Computed properties of Ta3Nb5C6Si2 (P3m1)

The starting structure is that of Nb4C3Si (P6_3/mmc), with 3/8 of the Nb replaced by Ta in one ordered arrangement.

We optimised the atoms and lattice with plane-wave r2SCAN in VASP, keeping the symmetry. We then ran the hybrid HSE06 (VASP) on the result. For comparison we relaxed it with the machine-learned potential PET-OMAD-S.

Computing times, on virtual CPUs of a shared Intel Xeon server
Method | k-points | One run
r2SCAN (VASP) | 11×11×1 | 4.3 min on 2 CPUs
r2SCAN-L (VASP) | 11×11×1 | 4.5 min on 2 CPUs
TPSS (VASP) | 11×11×1 | 33 min on 2 CPUs
HSE06 (VASP) | 10×10×1 | 26 min on 16 CPUs
PET-OMAD-S | n/a | under 1 s on 1 CPU
One run is the wall time to compute the 16-atom cell from scratch, at fixed geometry with those k-points, plus any analysis of its bands, orbitals and charges, which differs between methods. HSE06 (VASP) takes its exact exchange from every second k-point along each axis.

The formation energy's elemental references include diamond-cubic C. HSE06 tends to make a metal's bands too wide and its moments too large, so a GGA is often nearer to measurement. The density of states is a broadened average over interpolated bands, and can be 20% or more from the value at the Fermi level itself. The k-mesh alone can make changes of about 3% in the density of states, so its trend here is hardly resolved.

The crystal is trigonal (P3m1). Its primitive cell in extended XYZ format, in Å:
16
Lattice="3.1914 0 0 -1.5957 2.7638 0 0 0 22.6944" pbc="T T T"
C 0 1.843 0.002
C 0 1.843 11.328
C 1.596 0.921 20.096
C 0 0 2.589
C 0 0 8.774
C 1.596 0.921 13.93
Si 0 0 17.02
Si 1.596 0.921 5.679
Nb 0 0 21.384
Nb 1.596 0.921 1.316
Nb 0 0 12.662
Nb 0 1.843 3.776
Nb 0 1.843 15.109
Ta 1.596 0.921 10.035
Ta 0 1.843 18.928
Ta 0 1.843 7.58

Property | Method and value
Formation energy (eV/atom) | r2SCAN gives −0.656, PET-OMAD-S gives −0.646
Bulk modulus (GPa) | PET-OMAD-S gives 233
Density of states within 0.4 eV of E_F (states/eV per atom) | r2SCAN gives 0.37, HSE06 gives 0.31

With 15×15×2 k-points in place of 11×11×1, r2SCAN gives a density of states within 0.4 eV of E_F of 0.40 states/eV per atom.

At 0 K, PET-OMAD-S finds no imaginary vibration in a supercell of 64 atoms.